Relaxed structures: Sb2Se3

Sheets with different numbers of (010) layers were taken from layered Sb2Se3, stacked as in the bulk. Each sheet stands free in vacuum, and its atoms and in-plane lattice relaxed.

Sb2Se3 (P21/c), relaxed in rVV10 (our DFT code):
{"group": "P2_1/c", "cell": {"a": 4.286, "b": 10.234, "c": 14.04, "beta": 107.23}, "sites": [["Sb", "4e", 0.0828, 0.6754, 0.9869], ["Sb", "4e", 0.357, 0.6759, 0.2587], ["Se", "4e", 0.0909, 0.0987, 0.103], ["Se", "4e", 0.3498, 0.5898, 0.8432], ["Se", "4e", 0.4005, 0.2035, 0.881]]}

Sb2Se3 (P21/c), relaxed in r2SCAN+D3(BJ) (VASP):
{"group": "P2_1/c", "cell": {"a": 4.274, "b": 10.217, "c": 13.702, "beta": 107.61}, "sites": [["Sb", "4e", 0.0924, 0.6742, 0.9883], ["Sb", "4e", 0.3639, 0.6804, 0.2596], ["Se", "4e", 0.0945, 0.1055, 0.1018], ["Se", "4e", 0.3476, 0.5914, 0.8446], ["Se", "4e", 0.4076, 0.2027, 0.8801]]}

A sheet of Sb2Se3 (P21/c), 1 layer, relaxed in rVV10 (our DFT code):
10
Lattice="4.4219 0.0061 0 -0.0181 13.0771 0 0 0 16.2227" pbc="T T F"
Se 4.249 1.208 6.572
Se 4.239 8.834 6.572
Sb 2.52 3.162 7.231
Sb 2.515 6.875 7.231
Se 1.932 11.556 7.891
Se 4.152 5.021 8.331
Sb 0.313 0.334 8.992
Sb 0.3 9.698 8.992
Se 2.037 2.292 9.651
Se 2.029 7.744 9.651

A sheet of Sb2Se3 (P21/c), 1 layer, relaxed in r2SCAN+D3(BJ) (VASP):
10
Lattice="4.4701 0.0062 0 -0.0177 12.7973 0 0 0 16.2227" pbc="T T F"
Se 4.276 1.18 6.622
Se 4.265 8.648 6.622
Sb 2.587 3.09 7.233
Sb 2.582 6.733 7.233
Se 1.915 11.309 7.914
Se 4.159 4.914 8.309
Sb 0.356 0.332 8.989
Sb 0.343 9.485 8.989
Se 2.039 2.246 9.601
Se 2.032 7.575 9.601

A sheet of Sb2Se3 (P21/c), 2 layers, relaxed in rVV10 (our DFT code):
20
Lattice="4.3262 -0.0041 0 -0.0522 13.2988 0 0 0 21.3069" pbc="T T F"
Se 4.279 1.316 6.52
Se -0.013 8.809 6.467
Sb 2.557 6.922 7.248
Sb 2.554 3.223 7.371
Se 1.991 11.711 7.632
Se 4.184 5.071 8.505
Sb 0.387 0.161 8.829
Sb 0.364 9.852 8.879
Se 2.159 7.99 9.613
Se 2.108 2.112 9.719
Se 2.166 11.183 11.588
Se 2.115 5.305 11.694
Sb 3.91 3.443 12.428
Sb 3.887 13.134 12.478
Se 0.09 8.224 12.802
Se 2.283 1.584 13.675
Sb 1.72 10.072 13.936
Sb 1.717 6.373 14.058
Se 4.287 4.485 14.84
Se -0.005 11.979 14.787

A sheet of Sb2Se3 (P21/c), 2 layers, relaxed in r2SCAN+D3(BJ) (VASP):
20
Lattice="4.3407 -0.0035 0 -0.0505 12.9935 0 0 0 21.3069" pbc="T T F"
Se -0.021 8.583 6.492
Se 4.291 1.27 6.576
Sb 2.617 6.732 7.259
Sb 2.61 3.131 7.382
Se 1.972 11.43 7.636
Se 4.169 4.94 8.512
Sb 0.444 0.153 8.839
Sb 0.41 9.617 8.833
Se 2.154 7.797 9.551
Se 2.114 2.049 9.678
Se 2.177 10.941 11.629
Se 2.136 5.193 11.756
Sb 3.88 3.373 12.474
Sb 3.846 12.837 12.468
Se 0.121 8.05 12.795
Se 2.318 1.56 13.671
Sb 1.68 9.859 13.925
Sb 1.673 6.258 14.048
Se -0.001 11.721 14.731
Se 4.312 4.408 14.815
